Computed properties of HfW4Se10 (P-3m1)

HfW4Se10 was modelled from HfSn4Se10 (P-3m1; itself made from SnSe2 by substitution) by replacing Sn by W.

How was it computed?
We optimised the atoms and lattice with plane-wave r2SCAN+rVV10 in VASP, keeping the symmetry.

Computing times, on virtual CPUs of a shared Intel Xeon server
Method | k-points | One run
r2SCAN+rVV10 (VASP) | 10×10×1 | 4.5 min on 6 CPUs
rSCAN (VASP) | 10×10×1 | 31 min on 2 CPUs
rMS-RPBEl (VASP) | 10×10×1 | 3.8 min on 2 CPUs
HSE06 (VASP) | 6×6×1 | 19 min on 16 CPUs
One run is the wall time to compute the 15-atom cell from scratch, at fixed geometry with those k-points, plus any analysis of its bands, orbitals and charges, which differs between methods.

A machine-learned potential finds that this structure, once disturbed, distorts and gains at least 139 meV per atom. The density of states is a broadened average over interpolated bands, and can be 20% or more from the value at the Fermi level itself.

What does the calculation predict?
Property | r2SCAN+rVV10
Formation energy (eV/atom) | −0.520
Volume per atom (Å³) | 21.54
Density of states within 0.4 eV of E_F (states/eV per atom) | 0.43

It has no band gap in r2SCAN+rVV10, and the states at the Fermi level are mainly W d and Se p.

Where are the atoms?
The crystal is trigonal, P-3m1 (No. 164), with a = 3.434 Å, c = 31.644 Å. Its sites are Se 2d (2/3, 1/3, 0.1492), 2d (1/3, 2/3, 0.0535), 2d (2/3, 1/3, 0.3491), 2d (1/3, 2/3, 0.2515), 2d (1/3, 2/3, 0.4513); W 2c (0, 0, 0.2003), 2c (0, 0, 0.4002); Hf 1a (0, 0, 0).